Relaxed structures from a DFT study of N on Sb's site in AlSb (F-43m)

They can include metastable forms and reference structures, such as a clean host or a free molecule. Learned potentials proposed many of the starting structures, and made any amorphous part.

A periodic cell (Al27NSb26), relaxed in r2SCAN+rVV10:
54
Lattice="9.2372 0 -9.2372 0 9.2372 -9.2372 9.2372 9.2372 0" pbc="T T T"
Al 9.587 9.581 -18.12
Al 11.975 11.961 -18.134
Sb 13.764 13.762 -16.969
N 10.789 10.783 -16.943
Sb 17.039 17.038 -16.938
Al 11.963 9.578 -15.745
Al 9.583 11.951 -15.747
Al 9.233 6.167 -15.388
Al 6.174 9.235 -15.387
Al 15.375 12.326 -15.396
Al 12.321 15.362 -15.391
Sb 10.785 7.796 -13.957
Sb 7.789 10.8 -13.951
Sb 13.757 10.764 -13.959
Sb 10.738 13.763 -13.952
Sb 16.934 13.854 -13.856
Sb 13.854 16.933 -13.862
Al 9.239 3.092 -12.294
Al 12.32 6.169 -12.312
Al 3.092 9.232 -12.3
Al 9.229 9.233 -12.337
Al 15.398 9.252 -12.316
Al 12.316 12.327 -12.343
Al 15.395 15.395 -12.319
Sb 7.7 7.694 -10.78
Sb 13.852 7.718 -10.768
Sb 10.78 10.779 -10.794
Sb 7.71 13.86 -10.767
Sb 13.858 13.854 -10.781
Sb 10.811 4.529 -10.684
Sb 4.526 10.797 -10.681
Sb 17.038 10.77 -10.673
Sb 10.773 17.041 -10.67
Al 6.18 3.09 -9.237
Al 9.234 6.13 -9.243
Al 3.089 6.168 -9.243
Al 15.396 6.168 -9.234
Al 6.145 9.231 -9.248
Al 12.301 9.249 -9.223
Al 9.249 12.303 -9.229
Sb 7.793 4.525 -7.666
Sb 10.778 7.68 -7.696
Sb 4.515 7.804 -7.691
Sb 7.685 10.779 -7.698
Sb 13.869 10.781 -7.7
Sb 10.779 13.867 -7.699
Al 6.163 6.171 -6.162
Al 9.254 9.25 -6.172
Al 12.31 12.307 -6.164
Sb 4.616 4.624 -4.625
Sb 7.707 7.718 -4.625
Sb 10.777 10.78 -4.602
Al 6.161 3.086 -3.075
Al 9.243 6.17 -3.079

A periodic cell (Al27NSb26, charge -2), relaxed in r2SCAN+rVV10:
54
Lattice="9.2372 0 -9.2372 0 9.2372 -9.2372 9.2372 9.2372 0" pbc="T T T"
Al 15.414 15.421 -18.436
Al 9.612 9.584 -18.095
Al 11.946 11.879 -18.093
Sb 13.756 13.76 -17.014
N 10.778 10.737 -16.933
Sb 17.04 17.049 -16.95
Al 11.94 9.594 -15.777
Al 9.615 11.88 -15.771
Al 9.238 6.199 -15.369
Al 6.2 9.25 -15.361
Al 15.353 12.341 -15.399
Al 12.324 15.337 -15.391
Sb 13.761 10.743 -13.955
Sb 10.699 13.761 -13.959
Sb 10.817 7.818 -13.945
Sb 7.797 10.849 -13.937
Sb 13.853 16.93 -13.858
Sb 16.944 13.849 -13.848
Al 12.314 12.341 -12.364
Al 9.259 3.107 -12.255
Al 6.164 6.159 -12.31
Al 12.288 6.182 -12.317
Al 3.115 9.249 -12.27
Al 9.222 9.246 -12.342
Al 15.404 9.295 -12.308
Al 6.164 12.309 -12.311
Al 9.278 15.421 -12.301
Sb 7.718 7.686 -10.761
Sb 13.871 7.715 -10.778
Sb 10.784 10.789 -10.784
Sb 13.863 13.848 -10.769
Sb 7.705 13.882 -10.772
Sb 10.869 4.524 -10.656
Sb 4.542 10.848 -10.675
Sb 17.043 10.75 -10.666
Sb 10.76 17.048 -10.67
Al 6.138 9.245 -9.253
Al 6.216 3.106 -9.214
Al 9.252 6.103 -9.222
Al 3.105 6.199 -9.237
Al 12.326 9.25 -9.228
Al 9.246 12.331 -9.231
Sb 10.789 7.695 -7.686
Sb 4.532 7.819 -7.659
Sb 7.695 10.789 -7.691
Sb 13.876 10.789 -7.683
Sb 10.786 13.886 -7.689
Sb 7.817 4.523 -7.606
Al 6.157 6.182 -6.185
Al 3.089 3.096 -6.146
Al 9.249 9.251 -6.148
Sb 4.627 4.65 -4.61
Sb 7.697 7.715 -4.604
Sb 10.791 10.79 -4.594

A periodic cell (Al27NSb26, charge -4), relaxed in r2SCAN+rVV10:
54
Lattice="9.2372 0 -9.2372 0 9.2372 -9.2372 9.2372 9.2372 0" pbc="T T T"
Al 15.396 15.418 -18.412
Al 11.934 12.019 -18.087
Al 9.861 9.437 -17.855
Sb 13.771 13.766 -16.988
N 10.79 11.068 -16.922
Sb 16.987 17.03 -16.948
Al 11.699 9.493 -16.009
Al 9.638 12.019 -15.768
Al 6.208 9.241 -15.356
Al 15.317 12.278 -15.374
Al 12.341 15.351 -15.371
Al 9.205 6.219 -15.346
Sb 13.687 10.624 -14.031
Sb 7.832 10.876 -13.972
Sb 10.809 7.808 -13.91
Sb 10.729 13.769 -13.931
Sb 16.935 13.794 -13.842
Sb 13.874 16.942 -13.839
Al 9.218 9.239 -12.353
Al 12.344 12.277 -12.395
Al 12.261 6.19 -12.312
Al 3.119 9.239 -12.266
Al 15.411 9.337 -12.302
Al 6.159 12.231 -12.316
Al 9.3 15.42 -12.313
Al 15.404 15.355 -12.308
Al 9.23 3.047 -12.217
Sb 7.696 7.705 -10.779
Sb 13.872 7.716 -10.781
Sb 10.768 10.795 -10.78
Sb 13.874 13.793 -10.774
Sb 7.681 13.885 -10.793
Sb 10.843 4.539 -10.678
Sb 10.767 17.027 -10.723
Sb 17.129 10.634 -10.579
Sb 4.504 10.875 -10.643
Al 3.132 6.218 -9.266
Al 6.124 9.239 -9.257
Al 6.258 3.048 -9.239
Al 9.234 6.121 -9.242
Al 12.328 9.256 -9.229
Al 9.248 12.373 -9.232
Sb 10.788 7.692 -7.687
Sb 4.566 7.81 -7.663
Sb 7.699 10.797 -7.709
Sb 13.875 10.799 -7.671
Sb 10.785 13.943 -7.689
Sb 7.807 4.535 -7.628
Al 6.166 6.187 -6.215
Al 3.086 3.136 -6.149
Al 9.246 9.256 -6.147
Sb 4.645 4.656 -4.593
Sb 7.695 7.716 -4.602
Sb 10.801 10.798 -4.597

A periodic cell (Al27NSb26, charge -4, atomic moments summing to 0.6 μB), relaxed in r2SCAN+rVV10:
54
Lattice="9.2372 0 -9.2372 0 9.2372 -9.2372 9.2372 9.2372 0" pbc="T T T"
Al 15.401 15.39 -18.426
Al 11.903 12.066 -18.077
Al 9.812 9.518 -17.901
Sb 13.74 13.788 -16.966
Sb 17.012 16.997 -16.977
N 10.768 11.034 -16.945
Al 11.73 9.511 -15.987
Al 9.638 12.066 -15.809
Al 9.202 6.177 -15.361
Al 6.238 9.237 -15.383
Al 15.29 12.277 -15.377
Al 12.331 15.39 -15.382
Sb 13.671 10.603 -14.051
Sb 7.86 10.882 -14.011
Sb 10.751 13.789 -13.967
Sb 10.818 7.757 -13.933
Sb 16.916 13.79 -13.845
Sb 13.874 16.971 -13.841
Al 9.228 9.231 -12.394
Al 12.342 12.274 -12.426
Al 12.271 6.157 -12.319
Al 15.398 9.331 -12.315
Al 6.16 12.188 -12.316
Al 9.289 15.394 -12.311
Al 15.397 15.371 -12.317
Al 9.213 3.049 -12.213
Al 3.096 9.235 -12.237
Sb 7.682 7.733 -10.793
Sb 13.879 7.699 -10.796
Sb 10.769 10.787 -10.807
Sb 13.87 13.789 -10.797
Sb 7.675 13.865 -10.805
Sb 10.805 4.561 -10.667
Sb 10.742 16.997 -10.698
Sb 17.117 10.617 -10.592
Sb 4.467 10.881 -10.614
Al 6.262 3.05 -9.259
Al 3.121 6.177 -9.271
Al 12.341 9.258 -9.255
Al 9.229 6.162 -9.248
Al 6.084 9.23 -9.244
Al 9.23 12.339 -9.249
Sb 7.816 4.558 -7.669
Sb 10.783 7.729 -7.696
Sb 4.548 7.755 -7.651
Sb 7.672 10.787 -7.708
Sb 13.888 10.795 -7.686
Sb 10.78 13.884 -7.697
Al 6.16 6.152 -6.204
Al 3.091 3.103 -6.143
Al 9.223 9.256 -6.136
Sb 4.649 4.626 -4.588
Sb 7.682 7.699 -4.596
Sb 10.788 10.791 -4.583

A periodic cell (Al27NSb26, charge -3, atomic moments summing to 0.3 μB), relaxed in r2SCAN+rVV10:
54
Lattice="9.2372 0 -9.2372 0 9.2372 -9.2372 9.2372 9.2372 0" pbc="T T T"
Al 15.404 15.426 -18.424
Al 11.917 11.958 -18.085
Al 9.753 9.483 -17.963
Sb 13.755 13.77 -17.002
N 10.773 10.872 -16.939
Sb 17.019 17.036 -16.936
Al 11.795 9.484 -15.914
Al 9.639 11.959 -15.785
Al 9.214 6.189 -15.353
Al 6.212 9.251 -15.35
Al 15.318 12.305 -15.391
Al 12.334 15.358 -15.38
Sb 13.707 10.669 -14.007
Sb 7.827 10.876 -13.96
Sb 10.796 7.799 -13.924
Sb 10.717 13.775 -13.949
Sb 16.927 13.807 -13.842
Sb 13.869 16.945 -13.845
Al 12.327 12.306 -12.39
Al 12.279 6.188 -12.313
Al 9.216 9.247 -12.349
Al 3.125 9.251 -12.264
Al 15.406 9.321 -12.307
Al 6.166 12.267 -12.31
Al 9.29 15.427 -12.305
Al 15.404 15.376 -12.309
Al 9.244 3.078 -12.229
Sb 7.703 7.704 -10.771
Sb 13.871 7.723 -10.779
Sb 10.776 10.795 -10.786
Sb 13.874 13.809 -10.78
Sb 7.692 13.89 -10.782
Sb 10.85 4.544 -10.666
Sb 4.515 10.876 -10.65
Sb 10.781 17.034 -10.693
Sb 17.097 10.684 -10.612
Al 3.124 6.189 -9.257
Al 6.124 9.247 -9.26
Al 6.247 3.078 -9.225
Al 9.245 6.13 -9.23
Al 12.331 9.266 -9.226
Al 9.244 12.352 -9.233
Sb 10.791 7.709 -7.683
Sb 4.552 7.8 -7.674
Sb 7.689 10.796 -7.703
Sb 13.885 10.8 -7.673
Sb 10.787 13.906 -7.687
Sb 7.819 4.539 -7.621
Al 6.166 6.186 -6.197
Al 3.093 3.116 -6.141
Al 9.247 9.266 -6.145
Sb 4.642 4.655 -4.597
Sb 7.698 7.722 -4.602
Sb 10.799 10.799 -4.588

A periodic cell (Al27NSb26, charge -1, atomic moments summing to 0.4 μB), relaxed in r2SCAN+rVV10:
54
Lattice="9.2372 0 -9.2372 0 9.2372 -9.2372 9.2372 9.2372 0" pbc="T T T"
Al 9.602 9.593 -18.1
Al 11.948 11.915 -18.114
Sb 13.75 13.759 -17.009
N 10.763 10.772 -16.929
Sb 17.036 17.05 -16.947
Al 11.939 9.592 -15.771
Al 9.572 11.929 -15.748
Al 9.226 6.187 -15.377
Al 6.178 9.239 -15.373
Al 15.348 12.336 -15.401
Al 12.315 15.341 -15.396
Sb 10.799 7.812 -13.956
Sb 13.748 10.747 -13.961
Sb 10.697 13.764 -13.959
Sb 7.785 10.828 -13.945
Sb 16.93 13.848 -13.853
Sb 13.842 16.927 -13.862
Al 12.306 12.336 -12.363
Al 9.241 3.103 -12.267
Al 12.301 6.18 -12.319
Al 3.101 9.241 -12.282
Al 9.218 9.236 -12.342
Al 15.393 9.275 -12.313
Al 6.156 12.317 -12.312
Al 15.391 15.393 -12.316
Sb 7.701 7.689 -10.77
Sb 13.85 7.722 -10.771
Sb 10.773 10.787 -10.796
Sb 13.85 13.849 -10.777
Sb 7.7 13.873 -10.77
Sb 10.849 4.526 -10.67
Sb 4.527 10.831 -10.678
Sb 17.036 10.755 -10.666
Sb 10.76 17.051 -10.668
Al 6.132 9.24 -9.255
Al 6.194 3.1 -9.227
Al 9.239 6.11 -9.238
Al 3.09 6.186 -9.242
Al 15.399 6.182 -9.219
Al 12.299 9.254 -9.224
Al 9.24 12.317 -9.23
Sb 10.774 7.682 -7.692
Sb 4.516 7.815 -7.677
Sb 7.678 10.787 -7.694
Sb 13.868 10.786 -7.694
Sb 10.773 13.881 -7.695
Sb 7.8 4.526 -7.627
Al 6.15 6.181 -6.171
Al 9.247 9.255 -6.163
Al 12.307 12.317 -6.158
Sb 4.613 4.633 -4.62
Sb 7.698 7.721 -4.617
Sb 10.775 10.787 -4.591
Al 9.251 6.183 -3.068

A periodic cell (Al64NSb63), relaxed in r2SCAN+rVV10:
128
Lattice="-12.3163 0 12.3163 0 12.3163 12.3163 -12.3163 12.3163 0" pbc="T T T"
Al -6.155 6.159 0.002
Al -12.321 9.257 3.084
Al -15.373 12.309 3.084
Sb -10.764 10.896 4.495
Sb -13.734 13.865 4.497
Sb -4.613 4.611 4.61
Sb -7.707 7.704 4.61
Al -9.245 9.293 6.103
Al -12.32 12.309 6.134
Al -15.339 15.388 6.102
Al -12.315 6.159 6.163
Al -6.16 6.158 6.157
Al -3.081 9.24 6.161
Al -18.471 12.315 6.162
Sb -7.705 4.61 7.704
Sb -10.76 7.696 7.699
Sb -4.621 7.699 7.697
Sb -13.854 10.775 7.69
Sb -7.705 10.784 7.692
Sb -16.934 13.87 7.698
Sb -10.778 13.853 7.681
Sb -13.85 16.929 7.693
Al -3.08 6.162 9.238
Al -12.316 9.231 9.234
Al -6.157 9.24 9.238
Al -15.399 12.315 9.234
Al -9.247 12.322 9.235
Al -12.311 15.386 9.234
Al -6.157 15.389 9.233
Al -9.242 18.474 9.232
Al -12.32 3.08 9.259
Al -9.245 6.099 9.296
Al -21.548 12.309 9.262
Al -18.53 15.388 9.294
Sb -13.853 7.687 10.779
Sb -7.704 7.692 10.782
Sb -16.941 10.775 10.778
Sb -10.778 10.773 10.775
Sb -4.611 10.787 10.785
Sb -13.857 13.853 10.775
Sb -7.699 13.854 10.775
Sb -16.94 16.929 10.784
Sb -10.778 16.933 10.775
Sb -13.847 20.02 10.787
Sb -10.766 4.491 10.9
Sb -20.135 13.866 10.899
Al -15.375 3.079 12.313
Al -12.318 6.132 12.314
Al -15.398 9.231 12.317
Al -9.245 9.233 12.323
Al -21.55 9.257 12.313
Al -18.497 12.31 12.313
Al -12.317 12.314 12.316
Al -6.159 12.322 12.324
Al -15.398 15.386 12.322
Al -9.239 15.393 12.315
Al -18.533 18.417 12.324
Al -12.31 18.473 12.324
Al -15.339 21.611 12.325
Al -24.278 12.668 12.671
Al -21.909 15.036 12.672
Sb -20.138 16.808 13.844
Sb -16.935 20.013 13.838
Sb -13.733 23.214 13.845
Sb -13.734 4.492 13.865
Sb -16.934 7.696 13.872
Sb -10.776 7.68 13.857
Sb -13.857 10.773 13.855
Sb -7.698 10.772 13.857
Sb -20.136 10.896 13.869
N -23.091 13.858 13.856
Sb -16.951 13.854 13.855
Sb -10.777 13.854 13.856
Sb -4.605 13.852 13.857
Sb -13.858 16.932 13.855
Sb -7.698 16.932 13.855
Sb -10.777 20.027 13.857
Al -21.907 12.668 15.041
Al -24.279 15.038 15.041
Al -15.338 6.1 15.387
Al -12.309 9.234 15.388
Al -18.53 9.293 15.388
Al -15.396 12.322 15.387
Al -9.238 12.313 15.396
Al -18.498 15.396 15.398
Al -12.318 15.393 15.395
Al -6.158 15.386 15.388
Al -21.55 18.447 15.399
Al -15.401 18.474 15.391
Al -9.245 18.473 15.388
Al -18.473 21.546 15.393
Sb -20.138 13.844 16.811
Sb -23.106 16.809 16.811
Sb -13.852 7.693 16.929
Sb -16.941 10.785 16.928
Sb -10.775 10.772 16.937
Sb -13.857 13.854 16.936
Sb -7.697 13.852 16.936
Sb -16.942 16.929 16.932
Sb -10.778 16.932 16.936
Sb -20.016 20.002 16.932
Sb -13.856 20.015 16.932
Sb -16.93 23.09 16.932
Al -18.533 12.325 18.417
Al -24.627 18.417 18.416
Al -12.309 12.322 18.475
Al -21.552 15.397 18.45
Al -15.4 15.39 18.477
Al -9.245 15.385 18.477
Al -18.474 18.471 18.475
Al -21.556 21.545 18.477
Al -15.397 21.549 18.474
Sb -13.848 10.787 20.022
Sb -16.935 13.837 20.014
Sb -10.775 13.852 20.031
Sb -20.018 16.929 20.008
Sb -13.856 16.929 20.019
Sb -23.112 20.012 20.014
Sb -16.935 20.009 20.014
Sb -20.017 23.09 20.019
Al -15.337 12.327 21.613
Al -15.396 18.472 21.553
Al -18.475 21.549 21.553
Al -24.626 21.611 21.611
Sb -16.93 16.929 23.094
Sb -20.018 20.015 23.094
Sb -13.731 13.845 23.219
Sb -23.105 23.213 23.216

A periodic cell (Al64NSb63, charge -2), relaxed in r2SCAN+rVV10:
128
Lattice="-12.3163 0 12.3163 0 12.3163 12.3163 -12.3163 12.3163 0" pbc="T T T"
Al -6.144 3.075 3.077
Al -9.242 6.173 3.075
Al -12.322 9.285 3.085
Al -15.348 12.309 3.086
Sb -10.727 10.895 4.493
Sb -13.742 13.898 4.504
Sb -4.603 4.621 4.615
Sb -7.702 7.719 4.614
Al -9.267 9.297 6.103
Al -12.32 12.309 6.106
Al -15.34 15.371 6.104
Al -9.241 3.075 6.174
Al -12.318 6.163 6.172
Al -6.159 6.163 6.156
Al -15.395 9.231 6.162
Al -18.466 12.313 6.169
Sb -7.701 4.621 7.713
Sb -10.754 7.696 7.701
Sb -4.617 7.708 7.699
Sb -13.846 10.778 7.689
Sb -7.699 10.787 7.678
Sb -16.933 13.875 7.702
Sb -10.778 13.854 7.67
Sb -13.849 16.938 7.682
Al -15.389 6.149 9.245
Al -3.075 6.162 9.24
Al -18.471 9.232 9.239
Al -12.316 9.223 9.235
Al -6.163 9.248 9.241
Al -15.401 12.31 9.231
Al -9.243 12.323 9.222
Al -12.311 15.392 9.223
Al -12.315 3.076 9.296
Al -9.269 6.096 9.303
Al -21.55 12.307 9.287
Al -18.53 15.372 9.295
Sb -13.841 7.675 10.791
Sb -7.699 7.685 10.778
Sb -16.941 10.777 10.787
Sb -10.773 10.773 10.773
Sb -4.602 10.787 10.777
Sb -13.858 13.858 10.773
Sb -7.694 13.853 10.773
Sb -16.949 16.938 10.782
Sb -10.777 16.94 10.772
Sb -13.85 20.033 10.783
Sb -10.726 4.482 10.906
Sb -20.128 13.894 10.892
Al -15.34 3.076 12.318
Al -12.312 6.092 12.322
Al -18.462 6.164 12.316
Al -15.398 9.222 12.318
Al -9.242 9.223 12.323
Al -21.548 9.285 12.312
Al -18.523 12.308 12.313
Al -12.319 12.311 12.314
Al -6.145 12.322 12.324
Al -15.409 15.391 12.322
Al -9.233 15.4 12.312
Al -18.539 18.415 12.349
Al -12.309 18.488 12.323
Al -15.341 21.613 12.343
Al -24.257 12.681 12.697
Al -21.933 14.977 12.704
Sb -20.138 16.801 13.808
Sb -16.935 20.012 13.835
Sb -13.737 23.208 13.811
Sb -13.729 4.482 13.906
Sb -16.933 7.696 13.879
Sb -10.775 7.67 13.858
Sb -13.859 10.772 13.86
Sb -7.694 10.773 13.857
Sb -20.137 10.895 13.904
N -23.092 13.825 13.854
Sb -16.96 13.854 13.855
Sb -10.777 13.858 13.855
Sb -4.593 13.854 13.86
Sb -13.859 16.94 13.855
Sb -7.694 16.939 13.859
Sb -10.776 20.042 13.857
Al -21.934 12.688 15.009
Al -24.248 14.975 15.007
Al -15.33 6.097 15.363
Al -12.309 9.222 15.392
Al -18.529 9.298 15.367
Al -15.409 12.323 15.391
Al -9.234 12.313 15.4
Al -18.529 15.393 15.397
Al -12.32 15.4 15.4
Al -21.557 18.409 15.395
Al -15.407 18.48 15.399
Al -18.47 21.538 15.398
Sb -20.142 13.806 16.806
Sb -23.146 16.797 16.807
Sb -13.854 7.684 16.933
Sb -16.954 10.787 16.934
Sb -10.776 10.772 16.94
Sb -13.858 13.854 16.94
Sb -7.694 13.857 16.94
Sb -16.947 16.921 16.926
Sb -10.774 16.94 16.94
Sb -20.024 19.989 16.926
Sb -13.849 20.02 16.93
Sb -16.926 23.092 16.931
Al -18.534 12.356 18.413
Al -21.554 15.394 18.417
Al -24.599 18.415 18.408
Al -15.391 9.247 18.471
Al -12.309 12.322 18.488
Al -15.403 15.395 18.485
Al -18.475 18.466 18.474
Al -21.552 21.537 18.48
Sb -13.854 10.787 20.031
Sb -16.936 13.836 20.015
Sb -10.774 13.854 20.041
Sb -20.024 16.921 20.001
Sb -13.845 16.919 20.03
Sb -23.116 20.012 20.015
Sb -16.932 20.001 20.018
Sb -20.02 23.092 20.025
Al -18.467 15.395 21.546
Al -21.551 18.481 21.541
Al -15.335 12.354 21.613
Al -24.606 21.615 21.61
Sb -16.921 16.92 23.103
Sb -20.02 20.02 23.1
Sb -13.73 13.805 23.22
Sb -23.14 23.21 23.217

A periodic cell (Al64NSb63, charge -1, atomic moments summing to 0.3 μB), relaxed in r2SCAN+rVV10:
128
Lattice="-12.3163 0 12.3163 0 12.3163 12.3163 -12.3163 12.3163 0" pbc="T T T"
Al -12.32 9.272 3.085
Al -15.359 12.307 3.084
Sb -10.742 10.896 4.494
Sb -13.74 13.882 4.5
Sb -4.608 4.616 4.612
Sb -7.702 7.713 4.611
Al -9.255 9.296 6.102
Al -12.32 12.308 6.119
Al -15.339 15.38 6.104
Al -12.315 6.161 6.167
Al -6.159 6.162 6.156
Al -18.469 12.313 6.164
Sb -7.702 4.616 7.707
Sb -10.755 7.696 7.699
Sb -4.617 7.705 7.697
Sb -13.849 10.775 7.689
Sb -7.701 10.787 7.684
Sb -16.933 13.872 7.699
Sb -10.778 13.853 7.674
Sb -13.849 16.934 7.688
Al -15.392 6.15 9.241
Al -3.075 6.165 9.238
Al -12.314 9.226 9.234
Al -6.158 9.246 9.238
Al -15.399 12.311 9.232
Al -9.244 12.323 9.229
Al -12.31 15.388 9.228
Al -12.319 3.076 9.276
Al -9.255 6.099 9.298
Al -21.549 12.307 9.274
Al -18.528 15.381 9.294
Sb -13.847 7.681 10.784
Sb -7.7 7.691 10.778
Sb -16.941 10.775 10.782
Sb -10.775 10.773 10.774
Sb -4.605 10.787 10.782
Sb -13.858 13.855 10.773
Sb -7.696 13.853 10.774
Sb -16.94 16.934 10.782
Sb -10.776 16.935 10.773
Sb -13.847 20.029 10.785
Sb -10.746 4.488 10.898
Sb -20.13 13.881 10.893
Al -15.358 3.076 12.313
Al -12.315 6.111 12.317
Al -18.466 6.162 12.317
Al -15.396 9.226 12.317
Al -9.243 9.228 12.323
Al -21.547 9.273 12.312
Al -18.51 12.309 12.312
Al -12.317 12.314 12.314
Al -6.152 12.322 12.324
Al -15.402 15.388 12.323
Al -9.234 15.397 12.314
Al -18.534 18.417 12.333
Al -12.308 18.48 12.322
Al -15.339 21.613 12.335
Al -24.262 12.681 12.688
Al -21.92 15.011 12.684
Sb -20.134 16.807 13.825
Sb -16.934 20.011 13.835
Sb -13.732 23.211 13.826
Sb -13.737 4.49 13.884
Sb -16.933 7.697 13.874
Sb -10.775 7.675 13.857
Sb -13.856 10.772 13.856
Sb -7.695 10.772 13.857
Sb -20.136 10.897 13.888
N -23.093 13.848 13.853
Sb -16.955 13.853 13.855
Sb -10.776 13.856 13.856
Sb -4.598 13.852 13.858
Sb -13.856 16.936 13.855
Sb -7.696 16.937 13.857
Sb -10.777 20.036 13.855
Al -21.924 12.683 15.02
Al -24.268 15.015 15.027
Al -15.335 6.101 15.376
Al -12.308 9.228 15.39
Al -18.528 9.297 15.376
Al -15.4 12.323 15.387
Al -9.235 12.313 15.397
Al -18.514 15.394 15.398
Al -12.317 15.397 15.399
Al -6.15 15.389 15.389
Al -21.553 18.428 15.396
Al -15.402 18.477 15.395
Al -9.243 18.484 15.389
Al -18.471 21.541 15.395
Sb -20.139 13.82 16.808
Sb -23.125 16.807 16.813
Sb -13.854 7.691 16.931
Sb -16.946 10.787 16.929
Sb -10.774 10.773 16.938
Sb -13.856 13.854 16.937
Sb -7.695 13.855 16.937
Sb -16.943 16.924 16.928
Sb -10.774 16.937 16.937
Sb -20.02 19.996 16.929
Sb -13.852 20.017 16.93
Sb -16.928 23.09 16.931
Al -18.532 12.341 18.415
Al -21.551 15.393 18.432
Al -24.614 18.419 18.413
Al -15.393 9.247 18.473
Al -12.307 12.322 18.481
Al -15.401 15.391 18.481
Al -9.243 15.389 18.483
Al -18.474 18.467 18.474
Al -21.554 21.541 18.479
Al -15.396 21.547 18.477
Sb -13.849 10.787 20.027
Sb -16.934 13.836 20.015
Sb -10.774 13.852 20.035
Sb -20.021 16.924 20.003
Sb -13.849 16.924 20.023
Sb -23.113 20.012 20.015
Sb -16.933 20.003 20.015
Sb -20.017 23.091 20.021
Al -18.469 15.392 21.547
Al -21.553 18.477 21.544
Al -15.335 12.34 21.613
Al -18.472 21.547 21.553
Al -24.613 21.614 21.61
Sb -16.927 16.924 23.098
Sb -20.018 20.018 23.096
Sb -13.73 13.823 23.219
Sb -23.123 23.213 23.217

A periodic cell (Al27NSb26), relaxed in HSE06:
54
Lattice="9.2372 0 -9.2372 0 9.2372 -9.2372 9.2372 9.2372 0" pbc="T T T"
Al 9.587 9.58 -18.127
Al 11.975 11.962 -18.132
Sb 13.767 13.766 -16.956
N 10.782 10.785 -16.937
Sb 17.037 17.038 -16.932
Al 11.971 9.579 -15.747
Al 9.58 11.964 -15.742
Al 9.233 6.165 -15.389
Al 6.169 9.232 -15.386
Al 15.38 12.322 -15.397
Al 12.32 15.372 -15.393
Sb 10.78 7.796 -13.957
Sb 7.79 10.785 -13.951
Sb 13.761 10.772 -13.953
Sb 10.758 13.768 -13.946
Sb 16.933 13.855 -13.855
Sb 13.854 16.931 -13.856
Al 9.239 3.089 -12.299
Al 6.16 6.158 -12.318
Al 12.32 6.169 -12.313
Al 3.09 9.233 -12.301
Al 9.229 9.23 -12.332
Al 15.397 9.249 -12.315
Al 12.318 12.324 -12.335
Sb 7.697 7.694 -10.777
Sb 13.853 7.716 -10.77
Sb 10.776 10.778 -10.789
Sb 7.707 13.861 -10.769
Sb 13.858 13.858 -10.782
Sb 10.8 4.53 -10.687
Sb 4.531 10.792 -10.687
Sb 17.033 10.777 -10.678
Sb 10.778 17.032 -10.679
Al 6.172 3.089 -9.239
Al 9.235 6.135 -9.243
Al 3.087 6.166 -9.243
Al 15.396 6.167 -9.237
Al 6.145 9.233 -9.246
Al 12.306 9.248 -9.227
Al 9.247 12.308 -9.231
Sb 7.788 4.529 -7.683
Sb 10.777 7.688 -7.7
Sb 4.523 7.794 -7.696
Sb 7.691 10.777 -7.7
Sb 13.866 10.78 -7.698
Sb 10.779 13.865 -7.698
Al 6.165 6.166 -6.154
Al 9.251 9.248 -6.168
Al 12.312 12.309 -6.163
Sb 4.613 4.624 -4.624
Sb 7.705 7.718 -4.623
Sb 10.78 10.78 -4.607
Al 6.163 3.091 -3.08
Al 9.236 6.166 -3.082

A periodic cell (Al27NSb26, charge -1, net moment 1 μB), relaxed in HSE06:
54
Lattice="9.2372 0 -9.2372 0 9.2372 -9.2372 9.2372 9.2372 0" pbc="T T T"
Al 9.598 9.59 -18.104
Al 11.953 11.917 -18.116
Sb 13.754 13.765 -16.983
N 10.767 10.766 -16.932
Sb 17.029 17.045 -16.938
Al 11.943 9.589 -15.766
Al 9.576 11.928 -15.749
Al 9.226 6.181 -15.381
Al 6.174 9.241 -15.373
Al 15.361 12.332 -15.401
Al 12.312 15.357 -15.395
Sb 10.788 7.805 -13.952
Sb 13.753 10.764 -13.956
Sb 10.722 13.767 -13.952
Sb 7.78 10.817 -13.941
Sb 16.929 13.853 -13.852
Sb 13.846 16.928 -13.858
Al 9.241 3.1 -12.279
Al 6.155 6.159 -12.314
Al 12.3 6.176 -12.317
Al 3.097 9.241 -12.289
Al 9.218 9.239 -12.34
Al 15.393 9.276 -12.312
Al 12.306 12.332 -12.349
Sb 7.701 7.692 -10.771
Sb 13.855 7.718 -10.775
Sb 10.769 10.784 -10.787
Sb 7.698 13.875 -10.773
Sb 13.852 13.854 -10.778
Sb 10.824 4.53 -10.674
Sb 4.532 10.817 -10.684
Sb 17.032 10.77 -10.671
Sb 10.766 17.045 -10.673
Al 6.136 9.239 -9.251
Al 6.183 3.097 -9.228
Al 9.235 6.121 -9.234
Al 3.089 6.182 -9.242
Al 15.397 6.177 -9.22
Al 12.307 9.252 -9.229
Al 9.238 12.323 -9.232
Sb 10.774 7.695 -7.696
Sb 4.519 7.808 -7.683
Sb 7.687 10.784 -7.699
Sb 13.863 10.785 -7.691
Sb 10.775 13.876 -7.694
Sb 7.79 4.529 -7.648
Al 3.074 3.084 -6.155
Al 6.152 6.178 -6.17
Al 9.242 9.251 -6.159
Sb 4.615 4.638 -4.618
Sb 7.693 7.719 -4.613
Sb 10.778 10.785 -4.601
Al 6.155 3.081 -3.076
Al 9.25 6.179 -3.072
